Relaxed structures: In2Al5P2As5

In In2Al5P2As5, one In atom in 6 (next to 4 As) was replaced by Hg or Pb. All runs used one cell of 42 atoms, in which the atoms and the lattice relaxed.

In2Al5P2As5 (Cm), relaxed in PBEsol (our DFT code):
{"group": "Cm", "cell": {"a": 17.61, "b": 4.045, "c": 9.922, "beta": 111.87}, "sites": [["Al", "2a", 0.0067, 0, 0.0165], ["Al", "2a", 0.1353, 0, 0.4148], ["Al", "2a", 0.2224, 0.5, 0.1511], ["Al", "2a", 0.3518, 0.5, 0.5644], ["Al", "2a", 0.4275, 0, 0.2782], ["As", "2a", 0.0782, 0.5, 0.9861], ["As", "2a", 0.1423, 0, 0.6652], ["As", "2a", 0.2092, 0.5, 0.3897], ["As", "2a", 0.3709, 0.5, 0.8223], ["As", "2a", 0.4173, 0, 0.5188], ["In", "2a", 0.0654, 0.5, 0.7147], ["In", "2a", 0.2896, 0, 0.8619], ["P", "2a", 0.2878, 0, 0.1177], ["P", "2a", 0.4954, 0.5, 0.2489]]}

In2Al5P2As5 (Cm), relaxed in BEEF-vdW (VASP):
{"group": "Cm", "cell": {"a": 17.846, "b": 4.094, "c": 10.065, "beta": 111.85}, "sites": [["Al", "2a", 0.007, 0, 0.0178], ["Al", "2a", 0.1346, 0, 0.4137], ["Al", "2a", 0.2229, 0.5, 0.1517], ["Al", "2a", 0.3516, 0.5, 0.5638], ["Al", "2a", 0.4273, 0, 0.2775], ["As", "2a", 0.0786, 0.5, 0.9879], ["As", "2a", 0.1423, 0, 0.6637], ["As", "2a", 0.209, 0.5, 0.3893], ["As", "2a", 0.3719, 0.5, 0.8222], ["As", "2a", 0.4166, 0, 0.5174], ["In", "2a", 0.0651, 0.5, 0.7148], ["In", "2a", 0.2898, 0, 0.8624], ["P", "2a", 0.2881, 0, 0.1192], ["P", "2a", 0.4952, 0.5, 0.2485]]}

In2Al5P2As5 (Cm), relaxed in r2SCAN+rVV10 (our DFT code):
{"group": "Cm", "cell": {"a": 17.6, "b": 4.04, "c": 9.922, "beta": 111.86}, "sites": [["Al", "2a", 0.0064, 0, 0.0159], ["Al", "2a", 0.1356, 0, 0.4153], ["Al", "2a", 0.222, 0.5, 0.151], ["Al", "2a", 0.352, 0.5, 0.5644], ["Al", "2a", 0.4275, 0, 0.2786], ["As", "2a", 0.078, 0.5, 0.986], ["As", "2a", 0.1424, 0, 0.6648], ["As", "2a", 0.2095, 0.5, 0.3899], ["As", "2a", 0.3709, 0.5, 0.8218], ["As", "2a", 0.4174, 0, 0.5188], ["In", "2a", 0.0655, 0.5, 0.7148], ["In", "2a", 0.2894, 0, 0.8619], ["P", "2a", 0.2877, 0, 0.1181], ["P", "2a", 0.4957, 0.5, 0.2488]]}

Hg substituting for In (next to 4 As) in In2Al5P2As5 (Cm), 1 in 6, relaxed in r2SCAN (our DFT code):
42
Lattice="-3.7516 0 9.2593 8.8882 6.0019 -0.0088 -8.8882 6.0019 0.0088" pbc="T T T"
Al 0.061 4.001 0.15
Al -8.837 5.984 0.174
Al 0.051 8.02 0.165
P 4.678 4.001 1.07
P -4.204 6.002 1.095
P 4.684 8.003 1.086
Al -5.513 4.001 1.408
Al 3.38 6.003 1.39
Al -5.508 8.002 1.399
P -1.003 4.001 2.299
P 7.877 6.002 2.301
P -1.011 8.003 2.31
Al -2.336 1.998 2.583
Al -2.336 6.004 2.583
Al -2.349 10.003 2.581
As -6.599 4.001 3.622
As 2.265 6.004 3.594
As -6.623 8 3.603
Al 0.851 4.001 3.83
Al -8.034 5.995 3.842
Al 0.855 8.01 3.833
As -3.409 1.995 4.804
As -3.409 6.008 4.804
As -3.419 10.003 4.776
Al -4.745 4.001 5.244
Al 4.135 5.984 5.205
Al -4.753 8.021 5.214
As 0.037 4.001 6.144
As 0.072 8.053 6.143
As -8.816 5.951 6.151
In -1.536 1.946 6.622
In -1.536 6.056 6.622
Hg -1.658 10.003 6.673
As -5.364 4.001 7.623
As 3.528 5.994 7.596
As -5.361 8.01 7.605
In 1.902 4.001 7.97
In -6.981 6.009 7.984
In 1.908 7.995 7.976
As -2.305 1.99 9.128
As -2.305 6.012 9.128
As -2.308 10.003 9.172

Hg substituting for In (next to 4 As) in In2Al5P2As5 (Cm), 1 in 6, relaxed in PBEsol (our DFT code):
42
Lattice="-3.747 0 9.2349 8.8766 5.987 -0.009 -8.8766 5.987 0.009" pbc="T T T"
Al 0.067 3.991 0.156
Al -8.822 5.968 0.18
Al 0.055 8.002 0.171
P 4.677 3.991 1.062
P -4.193 5.987 1.086
P 4.684 7.983 1.077
Al -5.494 3.991 1.405
Al 3.386 5.988 1.387
Al -5.49 7.982 1.396
P -1.006 3.991 2.293
P 7.862 5.986 2.296
P -1.015 7.983 2.305
Al -2.331 1.994 2.573
Al -2.331 5.989 2.573
Al -2.345 9.978 2.57
As -6.593 3.991 3.61
As 2.258 5.99 3.583
As -6.619 7.98 3.592
Al 0.843 3.991 3.816
Al -8.03 5.979 3.829
Al 0.847 7.99 3.82
As -3.405 1.989 4.791
As -3.405 5.993 4.791
As -3.411 9.978 4.766
Al -4.744 3.991 5.234
Al 4.124 5.968 5.192
Al -4.753 8.001 5.201
As 0.032 3.991 6.132
As -8.813 5.923 6.14
As 0.064 8.047 6.131
In -1.536 1.938 6.604
In -1.536 6.045 6.604
Hg -1.66 9.978 6.652
As -5.358 3.991 7.61
As 3.524 5.979 7.58
As -5.352 7.991 7.589
In 1.898 3.991 7.946
In -6.972 5.997 7.961
In 1.905 7.973 7.952
As -2.295 1.984 9.105
As -2.295 5.999 9.105
As -2.294 9.978 9.141

Hg substituting for In (next to 4 As) in In2Al5P2As5 (Cm), 1 in 6, relaxed in BEEF-vdW (VASP):
42
Lattice="-3.7959 0 9.3736 8.9926 6.0676 -0.0092 -8.9926 6.0676 0.0092" pbc="T T T"
Al 0.068 4.045 0.171
Al -8.938 6.053 0.2
Al 0.055 8.104 0.19
P 4.738 4.045 1.088
P -4.249 6.068 1.116
P 4.744 8.09 1.107
Al -5.555 4.045 1.437
Al 3.439 6.068 1.412
Al -5.554 8.089 1.421
P -1.022 4.045 2.324
P 7.96 6.069 2.329
P -1.032 8.089 2.338
Al -2.362 2.021 2.605
Al -2.362 6.069 2.605
Al -2.374 10.113 2.598
As 2.285 6.07 3.629
As -6.708 8.088 3.639
As -6.682 4.045 3.663
Al 0.849 4.045 3.861
Al -8.139 6.061 3.874
Al 0.854 8.096 3.865
As -3.458 2.017 4.85
As -3.458 6.073 4.85
As -3.479 10.113 4.809
Al -4.806 4.045 5.308
Al 4.175 6.052 5.262
Al -4.818 8.106 5.271
As 0.04 4.045 6.208
As -8.915 6.01 6.216
As 0.077 8.148 6.207
In -1.56 1.963 6.703
In -1.56 6.127 6.703
Hg -1.719 10.113 6.77
As -5.41 4.045 7.724
As 3.59 6.059 7.693
As -5.402 8.099 7.702
In 1.929 4.045 8.069
In -7.058 6.078 8.085
In 1.935 8.08 8.076
As -2.325 2.012 9.258
As -2.325 6.078 9.258
As -2.335 10.113 9.324

Hg substituting for In (next to 4 As) in In2Al5P2As5 (Cm), 1 in 6, relaxed in r2SCAN+rVV10 (our DFT code):
42
Lattice="-3.7422 0 9.2364 8.8671 5.984 -0.0084 -8.8671 5.984 0.0084" pbc="T T T"
Al 0.063 3.989 0.15
Al -8.816 5.966 0.173
Al 0.051 7.996 0.165
P 4.668 3.989 1.066
P -4.192 5.984 1.09
P 4.675 7.978 1.082
Al -5.495 3.989 1.404
Al 3.375 5.985 1.387
Al -5.492 7.978 1.395
P -1 3.989 2.293
P 7.858 5.984 2.296
P -1.009 7.979 2.304
Al -2.329 1.993 2.576
Al -2.329 5.986 2.576
Al -2.342 9.973 2.574
As -6.582 3.989 3.613
As 2.259 5.986 3.586
As -6.608 7.976 3.594
Al 0.847 3.989 3.821
Al -8.016 5.976 3.832
Al 0.851 7.987 3.823
As -3.4 1.989 4.792
As -3.4 5.99 4.792
As -3.411 9.973 4.763
Al -4.734 3.989 5.233
Al 4.124 5.966 5.193
Al -4.743 7.997 5.202
As 0.034 3.989 6.13
As -8.797 5.928 6.137
As 0.07 8.034 6.128
In -1.534 1.937 6.607
In -1.534 6.041 6.607
Hg -1.66 9.973 6.658
As -5.35 3.989 7.605
As 3.521 5.976 7.578
As -5.346 7.987 7.586
In 1.895 3.989 7.948
In -6.965 5.992 7.963
In 1.902 7.971 7.955
As -2.296 1.984 9.106
As -2.296 5.995 9.106
As -2.298 9.973 9.15

Pb substituting for In (next to 4 As) in In2Al5P2As5 (Cm), 1 in 6, relaxed in r2SCAN (our DFT code):
42
Lattice="-3.7146 0 9.2842 8.8432 6.08 0.0085 -8.8432 6.08 -0.0085" pbc="T T T"
As 1.394 10.133 0.067
Al 0.061 4.053 0.156
Al -8.8 6.091 0.168
Al 0.043 8.096 0.176
P 4.652 4.053 1.053
P -4.186 6.083 1.098
P 4.657 8.104 1.106
Al 3.367 6.074 1.394
Al -5.476 8.112 1.385
Al -5.455 4.053 1.454
P -1.002 4.053 2.307
P 7.828 6.088 2.328
P -1.016 8.099 2.32
Al -2.33 10.133 2.53
Al -2.325 2.032 2.597
Al -2.325 6.075 2.597
As 2.248 6.08 3.595
As -6.595 8.106 3.587
As -6.571 4.053 3.655
Al 0.85 4.053 3.844
Al -7.982 6.079 3.828
Al 0.862 8.107 3.836
As -3.499 10.133 4.675
As -3.388 2.03 4.823
As -3.388 6.077 4.823
Al 4.105 6.094 5.223
Al -4.738 8.093 5.214
Al -4.709 4.053 5.271
As 0.05 4.053 6.153
As -8.725 6.144 6.153
As 0.118 8.042 6.162
In -1.497 2.031 6.636
In -1.497 6.075 6.636
Pb -1.551 10.133 6.657
As -5.328 4.053 7.649
As 3.535 6.064 7.628
As -5.308 8.122 7.619
In 1.919 4.053 7.974
In -6.895 6.093 8.017
In 1.949 8.094 8.026
As -2.279 2.023 9.15
As -2.279 6.083 9.15

Pb substituting for In (next to 4 As) in In2Al5P2As5 (Cm), 1 in 6, relaxed in PBEsol (our DFT code):
42
Lattice="-3.7046 0 9.2548 8.8242 6.074 0.0104 -8.8242 6.074 -0.0104" pbc="T T T"
As 1.402 10.123 0.056
Al 0.067 4.049 0.163
Al -8.776 6.086 0.169
Al 0.048 8.086 0.179
P 4.646 4.049 1.052
P -4.173 6.079 1.089
P 4.651 8.093 1.099
Al -5.426 4.049 1.446
Al 3.371 6.067 1.394
Al -5.453 8.106 1.384
P -1.007 4.049 2.3
P 7.805 6.082 2.322
P -1.019 8.091 2.312
Al -2.318 10.123 2.517
Al -2.317 2.03 2.585
Al -2.317 6.068 2.585
As -6.561 4.049 3.636
As 2.237 6.073 3.585
As -6.588 8.1 3.575
Al 0.841 4.049 3.828
Al -7.969 6.072 3.805
Al 0.855 8.101 3.816
As -3.489 10.123 4.665
As -3.381 2.028 4.807
As -3.381 6.07 4.807
Al 4.091 6.091 5.21
Al -4.733 8.082 5.2
Al -4.703 4.049 5.255
As 0.048 4.049 6.139
As -8.709 6.138 6.135
As 0.115 8.034 6.146
In -1.498 2.03 6.616
In -1.498 6.068 6.616
Pb -1.546 10.123 6.632
As -5.315 4.049 7.63
As 3.527 6.057 7.611
As -5.297 8.115 7.6
In 1.916 4.049 7.952
In -6.876 6.086 7.991
In 1.948 8.087 8.001
As -2.266 2.022 9.124
As -2.266 6.077 9.124

Pb substituting for In (next to 4 As) in In2Al5P2As5 (Cm), 1 in 6, relaxed in BEEF-vdW (VASP):
42
Lattice="-3.7614 0 9.3939 8.9509 6.1491 0.0072 -8.9509 6.1491 -0.0072" pbc="T T T"
As 1.416 10.248 0.077
Al 0.065 4.099 0.177
Al -8.903 6.161 0.191
Al 0.048 8.187 0.198
P 4.712 4.099 1.079
P -4.235 6.152 1.119
P 4.715 8.196 1.126
Al 3.425 6.144 1.416
Al -5.526 8.204 1.409
Al -5.506 4.099 1.474
P -1.025 4.099 2.332
P -1.037 8.19 2.346
P 7.914 6.158 2.353
Al -2.354 2.055 2.617
Al -2.354 6.144 2.617
Al -2.356 10.248 2.554
As 2.269 6.147 3.632
As -6.682 8.2 3.624
As -6.661 4.099 3.69
Al 0.846 4.099 3.874
Al -8.091 6.151 3.857
Al 0.86 8.196 3.864
As -3.544 10.248 4.729
As -3.441 2.053 4.865
As -3.441 6.146 4.865
Al -4.776 4.099 5.328
Al 4.149 6.163 5.28
Al -4.802 8.185 5.273
As 0.051 4.099 6.217
As -8.831 6.221 6.215
As 0.12 8.127 6.222
In -1.528 2.056 6.715
In -1.528 6.143 6.715
Pb -1.566 10.248 6.736
As -5.379 4.099 7.743
As 3.593 6.132 7.722
As -5.358 8.216 7.715
In 1.944 4.099 8.075
In -6.976 6.164 8.115
In 1.975 8.184 8.123
As -2.304 2.047 9.277
As -2.304 6.152 9.277

Pb substituting for In (next to 4 As) in In2Al5P2As5 (Cm), 1 in 6, relaxed in r2SCAN+rVV10 (our DFT code):
42
Lattice="-3.7011 0 9.2621 8.8165 6.0634 0.0106 -8.8165 6.0634 -0.0106" pbc="T T T"
As 1.393 10.106 0.072
Al 0.064 4.042 0.157
Al -8.772 6.075 0.165
Al 0.044 8.073 0.176
P 4.639 4.042 1.048
P -4.171 6.067 1.093
P 4.645 8.081 1.104
Al 3.36 6.058 1.392
Al -5.456 8.09 1.381
Al -5.432 4.042 1.452
P -0.999 4.042 2.301
P 7.803 6.072 2.325
P -1.013 8.076 2.314
Al -2.32 10.106 2.52
Al -2.316 2.027 2.591
Al -2.316 6.058 2.591
As -6.549 4.042 3.647
As 2.24 6.065 3.588
As -6.576 8.083 3.578
Al 0.847 4.042 3.835
Al -7.959 6.06 3.817
Al 0.858 8.088 3.827
As -3.489 10.106 4.658
As -3.376 2.024 4.811
As -3.376 6.06 4.811
Al 4.092 6.078 5.212
Al -4.725 8.069 5.201
Al -4.694 4.042 5.261
As 0.05 4.042 6.138
As -8.7 6.122 6.138
As 0.116 8.026 6.148
In -1.492 2.024 6.621
In -1.492 6.061 6.621
Pb -1.557 10.106 6.645
As -5.308 4.042 7.633
As 3.528 6.048 7.611
As -5.288 8.1 7.6
In 1.914 4.042 7.952
In -6.873 6.075 7.996
In 1.943 8.072 8.007
As -2.267 2.018 9.128
As -2.267 6.067 9.128
